Relaxed structures: Sn2Si3

The amount of In in Sn2Si3 was varied, by putting it in place of one Sn atom (next to 3 Si and 1 Sn) in cells of 20 and 10 atoms. In each cell the atoms and the lattice relaxed.

In substituting for Sn (next to 3 Si and 1 Sn) in Sn2Si3 (C2/m), 12.5% In, relaxed in r2SCAN (VASP):
20
Lattice="-1.6158 4.1237 5.7069 1.6367 4.1336 -5.7081 -9.1324 -2.0864 -5.6437" pbc="T T T"
Sn -6.978 2.043 -8.949
In -5.286 2.051 -6.752
Si -6.02 0.012 -5.326
Si -5.991 4.113 -5.322
Si -8.322 -0.053 -4.794
Si -8.293 4.122 -4.795
Sn -2.166 4.113 -4.598
Si -4.539 -0.019 -3.481
Si -4.526 4.134 -3.472
Sn -8.637 2.041 -3.298
Sn -0.468 4.117 -2.382
Si -4.605 2.056 -2.171
Si -4.564 6.19 -2.163
Sn -6.971 2.051 -1.044
Si -0.831 2.064 -0.86
Si -0.789 6.18 -0.862
Si -3.139 2.055 -0.307
Si -3.094 6.186 -0.327
Sn -3.791 4.133 1.108
Sn -2.105 4.118 3.343

In substituting for Sn (next to 3 Si and 1 Sn) in Sn2Si3 (C2/m), 12.5% In, relaxed in PBEsol (GPAW):
20
Lattice="-1.6095 4.1052 5.6837 1.6333 4.1191 -5.6871 -9.1026 -2.0799 -5.6203" pbc="T T T"
Sn -6.95 2.035 -8.899
In -5.253 2.043 -6.723
Si -6.003 0.019 -5.314
Si -5.969 4.09 -5.311
Si -8.297 -0.059 -4.769
Si -8.263 4.106 -4.771
Sn -2.169 4.096 -4.583
Si -4.532 -0.02 -3.466
Si -4.515 4.116 -3.457
Sn -8.601 2.031 -3.277
Sn -0.469 4.1 -2.383
Si -4.586 2.047 -2.167
Si -4.544 6.165 -2.157
Sn -6.936 2.042 -1.033
Si -0.828 2.057 -0.858
Si -0.78 6.155 -0.861
Si -3.128 2.045 -0.302
Si -3.077 6.16 -0.324
Sn -3.791 4.117 1.1
Sn -2.099 4.099 3.319

In substituting for Sn (next to 3 Si and 1 Sn) in Sn2Si3 (C2/m), 25% In, relaxed in r2SCAN (VASP):
10
Lattice="0 4.063 0 -1.6344 0 5.782 9.1507 -2.0315 5.7109" pbc="T T T"
Si 0.796 2.031 0.857
Sn 0.522 0 2.427
Si 4.554 0 3.519
In 2.204 0 4.65
Si 6.026 0 5.357
Si 1.467 2.031 6.154
Sn 5.321 2.031 6.837
Si 2.959 2.031 7.98
Sn 7.034 2.031 9.056
Si 6.699 0 10.629

In substituting for Sn (next to 3 Si and 1 Sn) in Sn2Si3 (C2/m), 25% In, relaxed in PBEsol (GPAW):
10
Lattice="0 4.0449 0 -1.6243 0 5.7582 9.1202 -2.0225 5.6949" pbc="T T T"
Si 0.793 2.022 0.86
Sn 0.526 0 2.428
Si 4.538 0 3.507
In 2.206 0 4.636
Si 6.007 0 5.342
Si 1.468 2.022 6.12
Sn 5.299 2.022 6.814
Si 2.948 2.022 7.951
Sn 7.011 2.022 9.016
Si 6.684 0 10.591
